Crystal record: Ta2Ag3 (I4/mmm)

This crystal was modelled from Nb2Cu3 (I4/mmm; itself made from Ti2Cu3 by substitution) by replacing Nb by Ta, then replacing Cu by Ag.

The geometry is from r2SCAN (VASP, 500 eV cutoff) under symmetry constraints. Single-point runs followed with the hybrid HSE06 (VASP). Values from PBEsol (VASP) and the machine-learned potential MACE-MPA-0 follow a separate relaxation.

Computing times, on virtual CPUs of a shared AMD EPYC server
Method | k-points | One run
r2SCAN (VASP) | 13×13×13 | 4.2 min on 6 CPUs
PBEsol (VASP) | 13×13×13 | 4.5 min on 1 CPU
revTPSS (VASP) | 13×13×13 | 11 min on 4 CPUs
OFR2 (VASP) | 13×13×13 | 2.8 min on 4 CPUs
HSE06 (VASP) | 12×12×12 | 3 h on 16 CPUs
MACE-MPA-0 | n/a | under 1 s on 1 CPU
One run is the wall time to compute the 5-atom cell from scratch, at fixed geometry with those k-points, plus any analysis of its bands, orbitals and charges, which differs between methods. HSE06 (VASP) takes its exact exchange from every second k-point along each axis.

HSE06 tends to make a metal's bands too wide and its moments too large, so a GGA is often nearer to measurement. The density of states is a broadened average over interpolated bands, and can be 20% or more from the value at the Fermi level itself.

The crystal is tetragonal (I4/mmm). Its primitive cell in extended XYZ format, in Å:
5
Lattice="-2.8399 0 0 0 2.8399 0 -1.42 -1.42 -10.7302" pbc="T T T"
Ag -2.84 0 -4.299
Ag -1.42 1.42 -6.431
Ag 0 0 0
Ta -2.84 0 -8.582
Ta -1.42 1.42 -2.148

Property | Method and value
Formation energy (eV/atom) | r2SCAN gives 0.339, PBEsol gives 0.275, MACE-MPA-0 gives 0.304
Volume per atom (Å³) | r2SCAN gives 17.31, PBEsol gives 16.81, MACE-MPA-0 gives 17.63
Bulk modulus (GPa) | PBEsol gives 165
Density of states at E_F (states/eV per atom) | r2SCAN gives 0.70, HSE06 gives 0.49, PBEsol gives 0.75
Shear modulus (GPa) | PBEsol gives 49
Debye temperature from elasticity (K) | PBEsol gives 250
Highest phonon at Γ (cm⁻¹) | PBEsol gives 178, MACE-MPA-0 gives 151

It has no band gap in r2SCAN. It has none in HSE06 either. The force field EAM has no result, as it relaxes the crystal to another structure.

At 0 K, PBEsol finds no imaginary vibration at the zone centre, though MACE-MPA-0 finds almost no stiffness against one strain. In r2SCAN it is unstable against its elements.